Relaxed structures: Yb3InC

In Yb3InC, one In atom in 8 was replaced by Mg or Sn. All runs used one cell of 40 atoms, in which the atoms and the lattice relaxed.

Yb3InC (Pm-3m), relaxed in r2SCAN (our DFT code) (doubtful):
{"group": "Pm-3m", "cell": {"a": 4.888}, "sites": [["C", "1b", 0.5, 0.5, 0.5], ["In", "1a", 0, 0, 0], ["Yb", "3c", 0, 0.5, 0.5]]}

Yb3InC (Pm-3m), relaxed in PBEsol (our DFT code):
{"group": "Pm-3m", "cell": {"a": 4.832}, "sites": [["C", "1b", 0.5, 0.5, 0.5], ["In", "1a", 0, 0, 0], ["Yb", "3c", 0, 0.5, 0.5]]}

Yb3InC (Pm-3m), relaxed in HSE06 (our DFT code):
{"group": "Pm-3m", "cell": {"a": 5.062}, "sites": [["C", "1b", 0.5, 0.5, 0.5], ["In", "1a", 0, 0, 0], ["Yb", "3c", 0, 0.5, 0.5]]}

Mg substituting for In in Yb3InC (Pm-3m), 1 in 8, relaxed in r2SCAN (our DFT code) (doubtful):
{"group": "Pm-3m", "cell": {"a": 9.791}, "sites": [["C", "8g", 0.2479, 0.2479, 0.2479], ["In", "1b", 0.5, 0.5, 0.5], ["In", "3c", 0, 0.5, 0.5], ["In", "3d", 0, 0, 0.5], ["Mg", "1a", 0, 0, 0], ["Yb", "12i", 0, 0.2549, 0.2549], ["Yb", "12j", 0.2515, 0.2515, 0.5]]}

Mg substituting for In in Yb3InC (Pm-3m), 1 in 8, relaxed in PBEsol (our DFT code):
{"group": "Pm-3m", "cell": {"a": 9.683}, "sites": [["C", "8g", 0.2484, 0.2484, 0.2484], ["In", "1b", 0.5, 0.5, 0.5], ["In", "3c", 0, 0.5, 0.5], ["In", "3d", 0, 0, 0.5], ["Mg", "1a", 0, 0, 0], ["Yb", "12i", 0, 0.2547, 0.2547], ["Yb", "12j", 0.2512, 0.2512, 0.5]]}

Mg substituting for In in Yb3InC (Pm-3m), 1 in 8, relaxed in BEEF-vdW (VASP):
{"group": "Pm-3m", "cell": {"a": 10.133}, "sites": [["C", "8g", 0.2492, 0.2492, 0.2492], ["In", "1b", 0.5, 0.5, 0.5], ["In", "3c", 0, 0.5, 0.5], ["In", "3d", 0, 0, 0.5], ["Mg", "1a", 0, 0, 0], ["Yb", "12i", 0, 0.2536, 0.2536], ["Yb", "12j", 0.2513, 0.2513, 0.5]]}

Mg substituting for In in Yb3InC (Pm-3m), 1 in 8, relaxed in HSE06 (our DFT code):
{"group": "Pm-3m", "cell": {"a": 10.136}, "sites": [["C", "8g", 0.2477, 0.2477, 0.2477], ["In", "1b", 0.5, 0.5, 0.5], ["In", "3c", 0, 0.5, 0.5], ["In", "3d", 0, 0, 0.5], ["Mg", "1a", 0, 0, 0], ["Yb", "12i", 0, 0.2537, 0.2537], ["Yb", "12j", 0.251, 0.251, 0.5]]}

Sn substituting for In in Yb3InC (Pm-3m), 1 in 8, relaxed in r2SCAN (our DFT code) (doubtful):
{"group": "Pm-3m", "cell": {"a": 9.761}, "sites": [["C", "8g", 0.2504, 0.2504, 0.2504], ["In", "1b", 0.5, 0.5, 0.5], ["In", "3c", 0, 0.5, 0.5], ["In", "3d", 0, 0, 0.5], ["Sn", "1a", 0, 0, 0], ["Yb", "12i", 0, 0.2478, 0.2478], ["Yb", "12j", 0.2489, 0.2489, 0.5]]}

Sn substituting for In in Yb3InC (Pm-3m), 1 in 8, relaxed in PBEsol (our DFT code):
{"group": "Pm-3m", "cell": {"a": 9.655}, "sites": [["C", "8g", 0.25, 0.25, 0.25], ["In", "1b", 0.5, 0.5, 0.5], ["In", "3c", 0, 0.5, 0.5], ["In", "3d", 0, 0, 0.5], ["Sn", "1a", 0, 0, 0], ["Yb", "12i", 0, 0.248, 0.248], ["Yb", "12j", 0.2492, 0.2492, 0.5]]}

Sn substituting for In in Yb3InC (Pm-3m), 1 in 8, relaxed in BEEF-vdW (VASP):
{"group": "Pm-3m", "cell": {"a": 10.098}, "sites": [["C", "8g", 0.251, 0.251, 0.251], ["In", "1b", 0.5, 0.5, 0.5], ["In", "3c", 0, 0.5, 0.5], ["In", "3d", 0, 0, 0.5], ["Sn", "1a", 0, 0, 0], ["Yb", "12i", 0, 0.2447, 0.2447], ["Yb", "12j", 0.2478, 0.2478, 0.5]]}

Sn substituting for In in Yb3InC (Pm-3m), 1 in 8, relaxed in HSE06 (our DFT code):
{"group": "Pm-3m", "cell": {"a": 10.104}, "sites": [["C", "8g", 0.2513, 0.2513, 0.2513], ["In", "1b", 0.5, 0.5, 0.5], ["In", "3c", 0, 0.5, 0.5], ["In", "3d", 0, 0, 0.5], ["Sn", "1a", 0, 0, 0], ["Yb", "12i", 0, 0.2457, 0.2457], ["Yb", "12j", 0.2484, 0.2484, 0.5]]}
